Crystal record: ZnNiP (P4/nmm)

This crystal was built from MgNiP (P4/nmm) by replacing Mg by Zn.

How was it computed?
Our DFT code relaxed the cell in r2SCAN, with our DFT code's soft PAW datasets, plane waves to 500 eV, Gaussian smearing of 0.1 eV. A copy was also relaxed with the hybrid HSE06 (our DFT code).

Computing times, on virtual CPUs of a shared AMD EPYC server
Method | k-points | One run
r2SCAN (our DFT code) | 10×10×7 | 47 s on 1 CPU
SCAN (VASP) | 10×10×7 | not given
OFR2 (VASP) | 10×10×7 | not given
HSE06 (our DFT code) | 8×8×6 | 57 s on 4 CPUs
PBEsol+DMFT (w2dynamics) | 12×12×10 | not given
One run is the wall time to compute the 6-atom cell from scratch, at fixed geometry with those k-points, plus any analysis of its bands, orbitals and charges, which differs between methods. DMFT's k-points and times are for primitive cells, which can have fewer atoms, and one run covers its bands and all the iterations of its loop.

The properties listed below are for a state with no moment on Ni. The formation energy's elemental references include orthorhombic P. The plasma energy is the unscreened one, from the bands' slopes on the Fermi surface, which was sampled on a fine grid of its own, and not on the k-mesh. It is not the plasmon's energy, which is shifted by transitions between bands. Among metals that have been measured, Drude fits to optical data mostly come within 10% of such values for simple and noble metals. They are up to about 40% lower for transition metals and their compounds, and lower still for strongly correlated ones. The mean over directions is a root mean square. The resistivity is only the part that phonons cause in a perfect, ordered crystal, by the Boltzmann equation with harmonic phonons and no thermal expansion. In tests, half of 74 compounds measured 1.1 to 2 times r2SCAN's value, or 1.2 to 2.1 times PBEsol's, in part from their defects. A quarter measured more, carbides often several times as much, and a few about a third less than was computed. The mean over directions is the inverse of the mean conductivity, and is near a polycrystal's value. HSE06 tends to make a metal's bands too wide and its moments too large, so a GGA is often nearer to measurement.

Where are the atoms?
The crystal is tetragonal (P4/nmm). Its primitive cell in extended XYZ format, in Å:
6
Lattice="3.8084 0 0 0 3.8084 0 0 0 5.3832" pbc="T T T"
Zn 1.904 0 1.713
Zn 0 1.904 3.67
P 1.904 0 4.066
P 0 1.904 1.317
Ni 0 0 0
Ni 1.904 1.904 0

What does the calculation predict?
Property | r2SCAN | HSE06
Formation energy (eV/atom) | −0.343 | −0.369
Volume per atom (Å³) | 13.01 | 13.07
Resistivity from phonons at 300 K (mean over directions), in μΩ cm | 20.2 | n/a
Drude plasma energy (mean over directions), in eV | 4.94 | n/a

It has no band gap in r2SCAN. It has none in HSE06 either. Dynamical mean-field theory (PBEsol+DMFT in w2dynamics; U = 8.5 eV and J = 0.93 eV on Ni d; a static U of 2 eV on P p) describes the paramagnet at 600 K. Such results depend on U and J, and some true Mott insulators stay metals. The paramagnet is a Fermi liquid. It has a mass enhancement of 1.2 and no large unscreened d moment.

What is known of its stability?
At 0 K, r2SCAN finds no imaginary vibration in a supercell of 192 atoms.